Relaxed structures: Na2YScTe4

In Na2YScTe4, every Y atom was replaced by Al, La or Lu. Each began in the structure of Na2YScTe4, and the atoms and the lattice relaxed within its symmetry.

Na2YScTe4 (P2/m), relaxed in r2SCAN (VASP):
{"group": "P2/m", "cell": {"a": 7.505, "b": 4.334, "c": 7.881, "beta": 108.53}, "sites": [["Na", "1a", 0, 0, 0], ["Na", "1e", 0.5, 0.5, 0], ["Sc", "1g", 0.5, 0, 0.5], ["Te", "2m", 0.2535, 0, 0.7308], ["Te", "2n", 0.2681, 0.5, 0.2754], ["Y", "1f", 0, 0.5, 0.5]]}

Na2YScTe4 (P2/m), relaxed in mBEEF (VASP):
{"group": "P2/m", "cell": {"a": 7.552, "b": 4.328, "c": 7.857, "beta": 108.42}, "sites": [["Na", "1a", 0, 0, 0], ["Na", "1e", 0.5, 0.5, 0], ["Sc", "1g", 0.5, 0, 0.5], ["Te", "2m", 0.2531, 0, 0.7309], ["Te", "2n", 0.2683, 0.5, 0.2751], ["Y", "1f", 0, 0.5, 0.5]]}

Na2YScTe4 (P2/m), relaxed in B1WC (VASP):
{"group": "P2/m", "cell": {"a": 7.396, "b": 4.267, "c": 7.852, "beta": 108.27}, "sites": [["Na", "1a", 0, 0, 0], ["Na", "1e", 0.5, 0.5, 0], ["Sc", "1g", 0.5, 0, 0.5], ["Te", "2m", 0.2537, 0, 0.7295], ["Te", "2n", 0.2692, 0.5, 0.2769], ["Y", "1f", 0, 0.5, 0.5]]}

Na2AlScTe4 (P2/m), relaxed in r2SCAN (VASP):
{"group": "P2/m", "cell": {"a": 7.288, "b": 4.151, "c": 7.838, "beta": 107.94}, "sites": [["Al", "1f", 0, 0.5, 0.5], ["Na", "1a", 0, 0, 0], ["Na", "1e", 0.5, 0.5, 0], ["Sc", "1g", 0.5, 0, 0.5], ["Te", "2m", 0.2252, 0, 0.7094], ["Te", "2n", 0.2534, 0.5, 0.2812]]}

Na2AlScTe4 (P2/m), relaxed in mBEEF (VASP):
{"group": "P2/m", "cell": {"a": 7.3, "b": 4.154, "c": 7.795, "beta": 107.91}, "sites": [["Al", "1f", 0, 0.5, 0.5], ["Na", "1a", 0, 0, 0], ["Na", "1e", 0.5, 0.5, 0], ["Sc", "1g", 0.5, 0, 0.5], ["Te", "2m", 0.2227, 0, 0.7078], ["Te", "2n", 0.252, 0.5, 0.282]]}

Na2LaScTe4 (P2/m), relaxed in PBEsol (VASP):
{"group": "P2/m", "cell": {"a": 7.613, "b": 4.382, "c": 7.838, "beta": 108.81}, "sites": [["La", "1f", 0, 0.5, 0.5], ["Na", "1a", 0, 0, 0], ["Na", "1e", 0.5, 0.5, 0], ["Sc", "1g", 0.5, 0, 0.5], ["Te", "2m", 0.2672, 0, 0.7368], ["Te", "2n", 0.2777, 0.5, 0.2749]]}

Na2LaScTe4 (P2/m), relaxed in mBEEF (VASP):
{"group": "P2/m", "cell": {"a": 7.735, "b": 4.424, "c": 7.884, "beta": 108.69}, "sites": [["La", "1f", 0, 0.5, 0.5], ["Na", "1a", 0, 0, 0], ["Na", "1e", 0.5, 0.5, 0], ["Sc", "1g", 0.5, 0, 0.5], ["Te", "2m", 0.2649, 0, 0.7371], ["Te", "2n", 0.2764, 0.5, 0.2736]]}

Na2LaScTe4 (P2/m), relaxed in HSE06 (VASP):
{"group": "P2/m", "cell": {"a": 7.693, "b": 4.424, "c": 7.935, "beta": 108.8}, "sites": [["La", "1f", 0, 0.5, 0.5], ["Na", "1a", 0, 0, 0], ["Na", "1e", 0.5, 0.5, 0], ["Sc", "1g", 0.5, 0, 0.5], ["Te", "2m", 0.2668, 0, 0.7356], ["Te", "2n", 0.278, 0.5, 0.2758]]}

Na2LuScTe4 (P2/m), relaxed in r2SCAN (GPAW):
{"group": "P2/m", "cell": {"a": 7.43, "b": 4.293, "c": 7.88, "beta": 108.33}, "sites": [["Lu", "1f", 0, 0.5, 0.5], ["Na", "1a", 0, 0, 0], ["Na", "1e", 0.5, 0.5, 0], ["Sc", "1g", 0.5, 0, 0.5], ["Te", "2m", 0.2481, 0, 0.7266], ["Te", "2n", 0.2648, 0.5, 0.2773]]}

Na2LuScTe4 (P2/m), relaxed in mBEEF (VASP):
{"group": "P2/m", "cell": {"a": 7.471, "b": 4.279, "c": 7.847, "beta": 108.31}, "sites": [["Lu", "1f", 0, 0.5, 0.5], ["Na", "1a", 0, 0, 0], ["Na", "1e", 0.5, 0.5, 0], ["Sc", "1g", 0.5, 0, 0.5], ["Te", "2m", 0.2462, 0, 0.726], ["Te", "2n", 0.2632, 0.5, 0.2771]]}

Na2LuScTe4 (P2/m), relaxed in B1WC (VASP):
{"group": "P2/m", "cell": {"a": 7.341, "b": 4.24, "c": 7.856, "beta": 108.15}, "sites": [["Lu", "1f", 0, 0.5, 0.5], ["Na", "1a", 0, 0, 0], ["Na", "1e", 0.5, 0.5, 0], ["Sc", "1g", 0.5, 0, 0.5], ["Te", "2m", 0.2492, 0, 0.7264], ["Te", "2n", 0.2662, 0.5, 0.278]]}

Na2LuScTe4 (P2/m), relaxed in HSE06 (VASP):
{"group": "P2/m", "cell": {"a": 7.433, "b": 4.287, "c": 7.917, "beta": 108.24}, "sites": [["Lu", "1f", 0, 0.5, 0.5], ["Na", "1a", 0, 0, 0], ["Na", "1e", 0.5, 0.5, 0], ["Sc", "1g", 0.5, 0, 0.5], ["Te", "2m", 0.2493, 0, 0.7261], ["Te", "2n", 0.2665, 0.5, 0.2784]]}

Na2LaScTe4 (P2/m), held on the lattice of Na2YScTe4, relaxed in PBEsol (VASP):
{"group": "P2/m", "cell": {"a": 7.396, "b": 4.272, "c": 7.848, "beta": 108.31}, "sites": [["La", "1f", 0, 0.5, 0.5], ["Na", "1a", 0, 0, 0], ["Na", "1e", 0.5, 0.5, 0], ["Sc", "1g", 0.5, 0, 0.5], ["Te", "2m", 0.2685, 0, 0.7419], ["Te", "2n", 0.2764, 0.5, 0.2709]]}

Na2LaScTe4 (P2/m), held on the lattice of Na2YScTe4, relaxed in r2SCAN (VASP):
{"group": "P2/m", "cell": {"a": 7.505, "b": 4.334, "c": 7.881, "beta": 108.53}, "sites": [["La", "1f", 0, 0.5, 0.5], ["Na", "1a", 0, 0, 0], ["Na", "1e", 0.5, 0.5, 0], ["Sc", "1g", 0.5, 0, 0.5], ["Te", "2m", 0.2679, 0, 0.7428], ["Te", "2n", 0.2752, 0.5, 0.2697]]}

Na2LaScTe4 (P2/m), held on the lattice of Na2YScTe4, relaxed in mBEEF (VASP):
{"group": "P2/m", "cell": {"a": 7.552, "b": 4.328, "c": 7.857, "beta": 108.42}, "sites": [["La", "1f", 0, 0.5, 0.5], ["Na", "1a", 0, 0, 0], ["Na", "1e", 0.5, 0.5, 0], ["Sc", "1g", 0.5, 0, 0.5], ["Te", "2m", 0.2663, 0, 0.7416], ["Te", "2n", 0.2749, 0.5, 0.27]]}

Na2LaScTe4 (P2/m), held on the lattice of Na2YScTe4, relaxed in HSE06 (VASP):
{"group": "P2/m", "cell": {"a": 7.483, "b": 4.312, "c": 7.919, "beta": 108.35}, "sites": [["La", "1f", 0, 0.5, 0.5], ["Na", "1a", 0, 0, 0], ["Na", "1e", 0.5, 0.5, 0], ["Sc", "1g", 0.5, 0, 0.5], ["Te", "2m", 0.268, 0, 0.7408], ["Te", "2n", 0.2766, 0.5, 0.2717]]}
